Monoclinic SrNa2SiSSe3 from first principles

This crystal was derived from SrAg2SiSSe3 (P1) by replacing Ag by Na.

Method
We optimised the atoms and lattice with plane-wave r2SCAN in our DFT code, keeping the symmetry. We then ran G0W0@r2SCAN (VASP) on the result. For comparison we relaxed it with PBEsol (our DFT code).

Computing times, on virtual CPUs of a shared AMD EPYC server
Method | k-points | One run
r2SCAN (our DFT code) | 7×7×7 | 2.7 min on 2 CPUs
PBEsol (our DFT code) | 7×7×7 | 3.3 min on 1 CPU
HSE06 (our DFT code) | 7×7×7 | 1.7 min on 8 CPUs
G0W0@r2SCAN (VASP) | 3×2×2 | not given
evGW@r2SCAN (VASP) | 3×2×2 | not given
One run is the wall time to compute the 8-atom cell from scratch, at fixed geometry with those k-points, plus any analysis of its bands, orbitals and charges, which differs between methods.

An atom moved by 1.3 Å as the cell relaxed, so its bonds may not be those that it was built with. The G0W0@r2SCAN k-mesh misses a band edge, which was reached by a step of 0.20 eV along the r2SCAN bands. The formation energy's elemental references include the S8 molecule.

Structure
data_SrNa2SiSSe3
_symmetry_space_group_name_H-M 'Cm'
_symmetry_Int_Tables_number 8
_cell_length_a 7.552
_cell_length_b 10.767
_cell_length_c 6.109
_cell_angle_alpha 90
_cell_angle_beta 127.72
_cell_angle_gamma 90
loop_
_atom_site_label
_atom_site_fract_x
_atom_site_fract_y
_atom_site_fract_z
Si1 0.1574 0 0.5141
S1 0.1668 0 0.8688
Se1 0.7937 0 0.129
Se2 0.3171 0.1807 0.5064
Sr1 0.6575 0 0.5125
Na1 0.2898 0.2442 0.0014

Properties
Method | Band gap (eV) | Formation energy (eV/atom) | Volume per atom (Å³) | Harmonic-mean electron mass (m_e)
r2SCAN | 2.80 | −1.386 | 24.56 | 0.491
G0W0@r2SCAN | 3.93 | n/a | n/a | n/a
PBEsol | 2.21 | −1.191 | 23.70 | n/a

In r2SCAN the gap is direct; the valence edge is mainly Se p. evGW@r2SCAN tends to overestimate gaps. The self-consistent evGW@r2SCAN in the program VASP gives a band gap of 4.35 eV. The hybrid HSE06 in our DFT code disagrees on the harmonic-mean electron mass, giving 0.242 m_e.

Stability
At 0 K, r2SCAN finds no imaginary vibration at the zone centre.